Magnetic moments of GdCrB4 (Pbam)

The starting structure is Materials Project mp-1190957.

Method
VASP relaxed the atoms and the lattice in PBE+U, with PBE PAW potentials (B, Cr_pv, Gd), a 520 eV cutoff, Gaussian smearing of 0.1 eV, U = 6 eV on Gd f and 5×2×8 k-points along the computed cell's own vectors. The spins are collinear and spin–orbit coupling is left out, so no moment has an orbital part. An atom's moment is the part within a sphere round it, so the atoms' moments needn't add up to the cell's. In a test, such moments on V to Ni lay typically 0.2 to 0.4 μB from measured ordered moments. In a test, a search of spin orders like the one below ended with antiparallel spins for three in four known antiferromagnets, and with parallel ones for seven in eight ferromagnets.

Computing times, on virtual CPUs of a shared Intel Xeon server
Method | k-points | Work | Runs | Total CPU time
PBE+U (VASP) | 5×2×8 | 1 cell of 24 atoms, relaxed | 8 | 26 h
A total includes any relaxation, mostly from another method's geometry, and further runs for band edges, spin states, other properties or references, whose cells and meshes can differ.

The PBE+U formation energy is against the pure elements, each relaxed by the same method, and has no fitted corrections. In a test on known compounds, such values lay typically 0.05 eV per atom from measured enthalpies, and over 0.18 in one case of ten. It doesn't show whether the crystal is stable against other compounds.

Structure
The crystal is orthorhombic (Pbam). Its 24-atom cell in fractional coordinates:
a, b, c = 5.973, 11.541, 3.478 Å; α, β, γ = 90°, 90°, 90°
B 0.7796 0.1836 0.5
B 0.2204 0.8164 0.5
B 0.2796 0.3164 0.5
B 0.7204 0.6836 0.5
B 0.8612 0.0326 0.5
B 0.1388 0.9674 0.5
B 0.3612 0.4674 0.5
B 0.6388 0.5326 0.5
B 0.8875 0.4537 0.5
B 0.1125 0.5463 0.5
B 0.3875 0.0463 0.5
B 0.6125 0.9537 0.5
B 0.9753 0.3094 0.5
B 0.0247 0.6906 0.5
B 0.4753 0.1906 0.5
B 0.5247 0.8094 0.5
Cr 0.6231 0.0805 0
Cr 0.3769 0.9195 0
Cr 0.1231 0.4195 0
Cr 0.8769 0.5805 0
Gd 0.6238 0.349 0
Gd 0.3762 0.651 0
Gd 0.1238 0.151 0
Gd 0.8762 0.849 0

Spin moments in μB, in the same order of atoms:
PBE+U: 0.02 −0.02 −0.02 0.02 0.02 −0.02 −0.02 0.02 −0.01 0.01 0.01 −0.01 −0.02 0.02 0.02 −0.02 −1.09 1.09 1.09 −1.09 6.86 −6.86 −6.86 6.86

Results
Net spin moment of the 24-atom cell: PBE+U gives 0.00 μB
Formation energy: PBE+U gives −0.609 eV/atom
Volume: PBE+U gives 9.99 Å³ per atom

In PBE+U the state given has antiparallel spins that cancel, and no gap or one of under 0.1 eV. Its spins started with sizes of 7 μB on Gd. The crystal was first relaxed from a start with the spin of Gd opposed to those of the 3d metals, and two other patterns of signs were then tried at that geometry. The lower lay 38 meV per atom of Gd below the first state, so it was relaxed in its turn and is the one given. The first had parallel spins, with a net moment of 27.97 μB for this cell. An order that wasn't tried may lie lower. The relaxation kept the symmetry of the atoms and their starting spins. Any distortions of under 0.02 Å were then averaged out.